Crystal record: Ba3HfSnPbO9 (P3m1)

This crystal was built from Ba3HfSn2O9 (P-3m1) by replacing 50% of the Sn by Ti in an ordered pattern, then replacing Ti by Pb.

Method
Structure relaxed by r2SCAN in our DFT code. Also run on that structure: the hybrid HSE06 (our DFT code). Relaxed separately: PBEsol (our DFT code).

Computing times, on virtual CPUs of a shared AMD EPYC server
Method | k-points | One run
r2SCAN (our DFT code) | 5×5×4 | 70 s on 1 CPU
PBEsol (our DFT code) | 5×5×4 | 46 s on 1 CPU
mBJ (VASP) | 5×5×4 | not given
TASK (VASP) | 5×5×4 | not given
HSE06 (our DFT code) | 3×3×2 | 67 s on 1 CPU
PBE0+SOC (our DFT code) | 3×3×2 | 2.6 min on 4 CPUs
One run is the wall time to compute the 15-atom cell from scratch, at fixed geometry with those k-points, plus any analysis of its bands, orbitals and charges, which differs between methods.

Spin-orbit coupling is left out of the properties listed below, though the crystal holds Pb. A static permittivity above about 25 can be sensitive to the pseudopotentials for Ba and Hf. Programs then differ by 10 to 40%, and two that agree can share an error.

Properties
Property | r2SCAN | HSE06 | PBEsol
Band gap (eV) | 2.04 | 3.00 | 1.52
Formation energy (eV/atom) | −2.684 | n/a | −2.506
Volume per atom (Å³) | 14.77 | n/a | 14.63
Mean static permittivity | 26.3 | n/a | 34.0
Bulk modulus (GPa) | n/a | n/a | 146

In r2SCAN the gap is indirect; the valence edge is mainly O p. Local-orbital BLYP in the program SIESTA disagrees on the band gap, giving 0.34 eV.

Stability
At 0 K, r2SCAN finds no imaginary vibration at the zone centre.

Structure
data_Ba3HfSnPbO9
_symmetry_space_group_name_H-M 'P3m1'
_symmetry_Int_Tables_number 156
_cell_length_a 5.932
_cell_length_b 5.932
_cell_length_c 7.271
_cell_angle_alpha 90
_cell_angle_beta 90
_cell_angle_gamma 120
loop_
_atom_site_label
_atom_site_fract_x
_atom_site_fract_y
_atom_site_fract_z
O1 0.5041 0.0082 0.0058
O2 0.163 0.3259 0.6614
O3 0.3343 0.1672 0.3328
Pb1 0.3333 0.6667 0.8329
Sn1 0.6667 0.3333 0.1729
Ba1 0 0 0.9986
Ba2 0.3333 0.6667 0.3298
Ba3 0.6667 0.3333 0.6711
Hf1 0 0 0.4945